Crystal record: Rb3Ag2AuCl6 (C2/m)

Rb3Ag2AuCl6 was derived from KAuCl2 (C2/m) by replacing 66.7% of the Au by Ag in an ordered pattern, then replacing K by Rb.

Our DFT code relaxed the cell in PBEsol, with our DFT code's soft PAW datasets, plane waves to 420 eV, Gaussian smearing of 0.02 eV. A copy was also relaxed with the hybrid HSE06 (our DFT code) and r2SCAN (our DFT code).

Computing times, on virtual CPUs of a shared AMD EPYC server
Method | k-points | One run
PBEsol (our DFT code) | 4×4×4 | 1.9 min on 1 CPU
r2SCAN (our DFT code) | 4×4×4 | 2.2 min on 1 CPU
RS-DDH (VASP) | 2×2×2 | not given
HSE06 (our DFT code) | 2×2×2 | 1.9 min on 1 CPU
One run is the wall time to compute the 12-atom cell from scratch, at fixed geometry with those k-points, plus any analysis of its bands, orbitals and charges, which differs between methods. One run of RS-DDH (VASP) leaves out the run for its permittivity. Semilocal runs correct the energies, forces and stresses of HSE06 (our DFT code) for a coarse k-mesh, and a single run's time leaves them out.

The HSE06 k-mesh is coarse, which can put its gap about 0.05 eV off.

The crystal is monoclinic (C2/m). Its primitive cell in fractional coordinates:
a, b, c = 7.94, 8.816, 8.816 Å; α, β, γ = 60.3°, 79.64°, 100.36°
Cl 0.1904 0.3904 0.6064
Cl 0.1961 0.7314 0.9353
Cl 0.1904 0.0602 0.2762
Cl 0.8096 0.6064 0.3904
Cl 0.8039 0.9353 0.7314
Cl 0.8096 0.2762 0.0602
Rb 0 0.0026 0.0026
Rb 0 0.3333 0.3333
Rb 0 0.6641 0.6641
Ag 0.5 0.4982 0.4982
Ag 0.5 0.1685 0.1685
Au 0.5 0.8333 0.8333

Property | Method and value
Band gap (eV) | PBEsol gives 3.50, HSE06 gives 4.80, r2SCAN gives 3.87
Formation energy (eV/atom) | PBEsol gives −1.141, HSE06 gives −1.297, r2SCAN gives −1.319
Volume per atom (Å³) | PBEsol gives 41.71, HSE06 gives 43.86, r2SCAN gives 42.36
Bulk modulus (GPa) | PBEsol gives 10, HSE06 gives 9

In PBEsol the gap is indirect; the valence edge is mainly Cl p and Au d. The hybrid RS-DDH in the program VASP disagrees on the band gap, giving 7.13 eV. The machine-learned potential PET-MAD-S 1.6 has no result, as it relaxes the parent to another structure.

At 0 K, PBEsol finds a vibration that is very soft or unstable, though HSE06 finds no imaginary vibration at the zone centre.